Monoclinic Sr2Ca2Mg2AsP3 from first principles

This crystal was derived from SrCaMgP2 (Cmc21) by replacing 25% of the P by As in an ordered pattern.

r2SCAN: meta-GGA DFT, gave the structure
HSE06: hybrid DFT, relaxed for itself
PBEsol: plane-wave DFT, relaxed for itself

Computing times, on virtual CPUs of a shared Intel Xeon server
Method | k-points | One run
r2SCAN | 6×4×6 | 2.2 min on 1 CPU
PBEsol | 6×4×6 | 97 s on 1 CPU
HISS | 4×3×4 | 1.8 min on 2 CPUs
HSE06 | 4×3×4 | 2.3 min on 2 CPUs
One run is the wall time to compute the 10-atom cell from scratch, at fixed geometry with those k-points, plus any analysis of its bands, orbitals and charges, which differs between methods. Semilocal runs correct the energies, forces and stresses of HISS and HSE06 for a coarse k-mesh, and a single run's time leaves them out.

The formation energy's elemental references include orthorhombic P. The HSE06 k-mesh is coarse, which can put its gap about 0.05 eV off.

The crystal is monoclinic (Cm). Its primitive cell in JSON:
{"lattice_angstrom": [[4.3043, 0.0, 0.0], [0.0, 0.0073, 6.9937], [2.1522, -8.3926, -0.0087]], "species": ["Mg", "Mg", "As", "P", "P", "P", "Ca", "Ca", "Sr", "Sr"], "fractional": [[0.4044, 0.6579, 0.1911], [0.5936, 0.1596, 0.8128], [0.1699, 0.0579, 0.6603], [0.8326, 0.5653, 0.3347], [0.4435, 0.0265, 0.113], [0.5556, 0.5259, 0.8888], [0.0277, 0.8172, 0.9446], [0.9699, 0.3204, 0.0602], [0.2, 0.5138, 0.6], [0.8028, 0.0085, 0.3945]]}

At 0 K, r2SCAN finds no imaginary vibration at the zone centre.

Band gap (eV): r2SCAN gives 1.42, HSE06 gives 1.75, PBEsol gives 0.91
Formation energy (eV/atom): r2SCAN gives −1.277, HSE06 gives −1.196, PBEsol gives −1.097
Volume per atom (Å³): r2SCAN gives 25.26, HSE06 gives 25.26, PBEsol gives 24.51
Mean static permittivity: r2SCAN gives 15.1

In r2SCAN the gap is indirect; the valence edge is mainly P p; the conduction edge is mainly Sr d and Ca d.